Trigonal NaCa3V4O12 from first principles

The starting structure is that of NaV4Mn3O12 (R-3), with Mn replaced by Ca.

VASP relaxed the atoms and the lattice in PBE+U, with PBE PAW potentials (O, Na_pv, Ca_pv, V_pv), a 520 eV cutoff, Gaussian smearing of 0.05 eV, U = 3.25 eV on V d and 4×4×4 k-points along the computed cell's own vectors. r2SCAN was run once at that geometry, with no U, from the same starting spins. The spins are collinear and spin–orbit coupling is left out, so no moment has an orbital part. An atom's moment is the part within a sphere round it, so the atoms' moments needn't add up to the cell's. In a test, such moments on V to Ni lay typically 0.2 to 0.4 μB from measured ordered moments. In a test, a search of spin orders like the one below ended with antiparallel spins for three in four known antiferromagnets, and with parallel ones for seven in eight ferromagnets.

Computing times, on virtual CPUs of a shared Intel Xeon server
Method | k-points | Work | Runs | Total CPU time
PBE+U (VASP) | 4×4×4 | 1 cell of 20 atoms, relaxed | 4 | 91 min
r2SCAN (VASP) | 4×4×4 | 1 cell of 20 atoms, fixed geometry | 1 | 38 min
A total includes any relaxation, mostly from another method's geometry, and further runs for band edges, spin states, other properties or references, whose cells and meshes can differ.

The PBE+U formation energy is against the pure elements, each relaxed by the same method but with no U on V. It includes the fitted corrections of Wang et al. (2021) that the Materials Project uses: −0.687 eV for each O and −1.700 eV for each V. In a test on known compounds, such values lay typically 0.05 eV per atom from measured enthalpies, and over 0.18 in one case of ten. It doesn't show whether the crystal is stable against other compounds.

The crystal is trigonal, R-3 (No. 148, hexagonal axes), with a = 10.776 Å, c = 6.670 Å. These and the sites are of the conventional cell, and the computed one has 20 atoms.

Element | Site | Position | Spin moment in PBE+U (μB) | Spin moment in r2SCAN (μB)
O | 18f | 0.1643, 0.0524, 0.3395 | −0.01 | −0.02
O | 18f | 0.2445, 0.2585, 0.0450 | −0.04 | −0.04
Na | 3a | 0, 0, 0 | 0.00 | 0.00
Ca | 9e | 0, 1/2, 0 | 0.00 | 0.00
V | 3b | 0, 0, 1/2 | 0.16 | 0.40
V | 9d | 0, 1/2, 1/2 | 1.00 | 0.93

Property | Method and value
Net spin moment of the 20-atom cell | PBE+U gives 3.00 μB, r2SCAN gives 3.00 μB
Formation energy | PBE+U gives −2.774 eV/atom
Volume | PBE+U gives 11.18 Å³ per atom

In PBE+U the state given has parallel spins, and a gap at the computed k-points. Its spins started with sizes of 3 μB on V. The crystal was first relaxed from a start with parallel spins, and one other pattern of signs was then tried at that geometry. The first state is the one given. The other had antiparallel spins that don't cancel, with a net moment of 1.00 μB for this cell, and lay 13 meV per atom of V above it. An order that wasn't tried may lie lower. The relaxation kept the symmetry of the atoms and their starting spins. Any distortions of under 0.02 Å were then averaged out.